Hexagonal Hf4Fe5Ni3 from first principles

The starting structure is that of ZrFe2 (P63/mmc), with the Fe on one of its sites replaced by Ni, and Zr replaced by Hf.

Method
VASP relaxed the atoms and the lattice in PBE, with PBE PAW potentials (Fe_pv, Ni_pv, Hf_pv), a 520 eV cutoff, Gaussian smearing of 0.1 eV and 6×6×2 k-points along the computed cell's own vectors. The spins are collinear and spin–orbit coupling is left out, so no moment has an orbital part. An atom's moment is the part within a sphere round it, so the atoms' moments needn't add up to the cell's. In a test, such moments on V to Ni lay typically 0.2 to 0.4 μB from measured ordered moments. In a test, a search of spin orders like the one below ended with antiparallel spins for three in four known antiferromagnets, and with parallel ones for seven in eight ferromagnets.

Computing times, on virtual CPUs of a shared server
Method | k-points | Work | Runs | Total CPU time
PBE (VASP) | 6×6×2 | 1 cell of 24 atoms, relaxed | 5 | 11 h
A total includes any relaxation, mostly from another method's geometry, and further runs for band edges, spin states, other properties or references, whose cells and meshes can differ.

The PBE formation energy is against the pure elements, each relaxed by the same method, and has no fitted corrections. In a test on known compounds, such values lay typically 0.05 eV per atom from measured enthalpies, and over 0.18 in one case of ten. It doesn't show whether the crystal is stable against other compounds.

Results
Property | Method and value
Net spin moment of the 24-atom cell | PBE gives 14.30 μB
Formation energy | PBE gives −0.376 eV/atom
Volume | PBE gives 13.94 Å³ per atom

In PBE the state given has antiparallel spins that don't cancel, and no gap or one of under 0.1 eV. Its spins started with sizes of 3 μB on Fe and 1.5 μB on Ni. The crystal was first relaxed from a start with parallel spins, and two other patterns of signs were then tried at that geometry. The first state is the one given. The nearest other had antiparallel spins that cancel, and lay 2 meV per atom of Fe above it. So small a difference leaves the true order open. The relaxation kept the symmetry of the atoms and their starting spins. Any distortions of under 0.02 Å were then averaged out.

Structure
The crystal is hexagonal, P63/mmc (No. 194), with a = 4.919 Å, c = 15.961 Å. These and the sites are of the conventional cell, and the computed one has 24 atoms.

Element | Site | Position | Spin moment in PBE (μB)
Fe | 4f | 1/3, 2/3, 0.1265 | 1.65
Fe | 6h | 0.1643, 0.3287, 1/4 | 1.73
Ni | 6g | 0, 1/2, 0 | 0.12
Hf | 4e | 0, 0, 0.0943 | −0.25
Hf | 4f | 2/3, 1/3, 0.1559 | −0.36